Relaxed structures: CdZnO2

Biaxial strain was applied to CdZnO2 in the (0001) plane. Positive strain is tensile. Indices refer to the conventional cell of the ordered crystal (P3m1). The atoms and the rest of the lattice relaxed, so that the only stress is the imposed one.

CdZnO2 (P3m1), -0.75% biaxial strain in the (0001) plane, relaxed in PBE (GPAW):
{"group": "P3m1", "cell": {"a": 3.389, "c": 17.269}, "sites": [["Cd", "1b", "1/3", "2/3", 0.0087], ["Cd", "1c", "2/3", "1/3", 0.3419], ["Cd", "1c", "2/3", "1/3", 0.8261], ["O", "1a", 0, 0, 0.2864], ["O", "1a", 0, 0, 0.7706], ["O", "1b", "1/3", "2/3", 0.1368], ["O", "1b", "1/3", "2/3", 0.621], ["O", "1c", "2/3", "1/3", 0.4701], ["O", "1c", "2/3", "1/3", 0.9526], ["Zn", "1a", 0, 0, 0.1728], ["Zn", "1a", 0, 0, 0.657], ["Zn", "1b", "1/3", "2/3", 0.5061]]}

CdZnO2 (P3m1), -1.5% biaxial strain in the (0001) plane, relaxed in PBE (GPAW):
{"group": "P3m1", "cell": {"a": 3.363, "c": 17.374}, "sites": [["Cd", "1b", "1/3", "2/3", 0.0093], ["Cd", "1c", "2/3", "1/3", 0.3425], ["Cd", "1c", "2/3", "1/3", 0.8267], ["O", "1a", 0, 0, 0.2859], ["O", "1a", 0, 0, 0.77], ["O", "1b", "1/3", "2/3", 0.1363], ["O", "1b", "1/3", "2/3", 0.6205], ["O", "1c", "2/3", "1/3", 0.4697], ["O", "1c", "2/3", "1/3", 0.9521], ["Zn", "1a", 0, 0, 0.1731], ["Zn", "1a", 0, 0, 0.6573], ["Zn", "1b", "1/3", "2/3", 0.5065]]}

CdZnO2 (P3m1), -2.25% biaxial strain in the (0001) plane, relaxed in PBE (GPAW):
{"group": "P3m1", "cell": {"a": 3.338, "c": 17.48}, "sites": [["Cd", "1b", "1/3", "2/3", 0.0099], ["Cd", "1c", "2/3", "1/3", 0.3431], ["Cd", "1c", "2/3", "1/3", 0.8273], ["O", "1a", 0, 0, 0.2854], ["O", "1a", 0, 0, 0.7695], ["O", "1b", "1/3", "2/3", 0.1358], ["O", "1b", "1/3", "2/3", 0.62], ["O", "1c", "2/3", "1/3", 0.4692], ["O", "1c", "2/3", "1/3", 0.9517], ["Zn", "1a", 0, 0, 0.1735], ["Zn", "1a", 0, 0, 0.6577], ["Zn", "1b", "1/3", "2/3", 0.5069]]}

CdZnO2 (P3m1), -2.25% biaxial strain in the (0001) plane, other dimensions held, relaxed in PBE (GPAW):
{"group": "P3m1", "cell": {"a": 3.338, "c": 17.162}, "sites": [["Cd", "1b", "1/3", "2/3", 0.0096], ["Cd", "1c", "2/3", "1/3", 0.3428], ["Cd", "1c", "2/3", "1/3", 0.8267], ["O", "1a", 0, 0, 0.2859], ["O", "1a", 0, 0, 0.7697], ["O", "1b", "1/3", "2/3", 0.1367], ["O", "1b", "1/3", "2/3", 0.6206], ["O", "1c", "2/3", "1/3", 0.4701], ["O", "1c", "2/3", "1/3", 0.9522], ["Zn", "1a", 0, 0, 0.1728], ["Zn", "1a", 0, 0, 0.6567], ["Zn", "1b", "1/3", "2/3", 0.5062]]}
